Tetragonal SmAuSi from first principles

SmAuSi was derived from SmRuSi (P4/nmm) by replacing Ru by Au.

How was it computed?
The geometry is from PBE (VASP, 500 eV cutoff) under symmetry constraints. Values from the machine-learned potential MACE-MPA-0 follow a separate relaxation.

Computing times, on virtual CPUs of a shared server
Method | k-points | One run
PBE (VASP) | 10×10×6 | 3.2 min on 12 CPUs
MACE-MPA-0 | n/a | under 1 s on 1 CPU
One run is the wall time to compute the 6-atom cell from scratch, at fixed geometry with those k-points, plus any analysis of its bands, orbitals and charges, which differs between methods.

The density of states is a broadened average over interpolated bands, and can be 20% or more from the value at the Fermi level itself. PBE: Without U the 4f levels lie too near the Fermi level. Bulk SmAuSi was computed with parallel spins. At its relaxed geometry under PBE, one antiparallel start ends within 15 meV per magnetic atom, so the true order is left open.

Where are the atoms?
The crystal is tetragonal (P4/nmm). Its primitive cell in extended XYZ format, in Å:
6
Lattice="4.3824 0 0 0 4.3824 0 0 0 6.9703" pbc="T T T"
Si 2.191 0 1.493
Si 0 2.191 5.478
Au 0 0 0
Au 2.191 2.191 0
Sm 2.191 0 4.643
Sm 0 2.191 2.327

What does the calculation predict?
Property | PBE | MACE-MPA-0
Formation energy (eV/atom) | −0.553 | −0.660
Spin moment per atom (μB) | 1.93 | n/a
Volume per atom (Å³) | 22.31 | 21.89
Bulk modulus (GPa) | n/a | 84
Density of states at E_F (states/eV per atom) | 2.74 | n/a

It has no band gap in PBE, and the states at the Fermi level are mainly Sm f. Local-orbital LDA in the program PySCF disagrees on the density of states at E_F, giving 2.03 states/eV per atom. All-electron PBE in the program FLEUR has no result, as it didn't converge within the allowed steps.

What is known of its stability?
At 0 K, MACE-MPA-0 finds no imaginary vibration in a supercell of 24 atoms.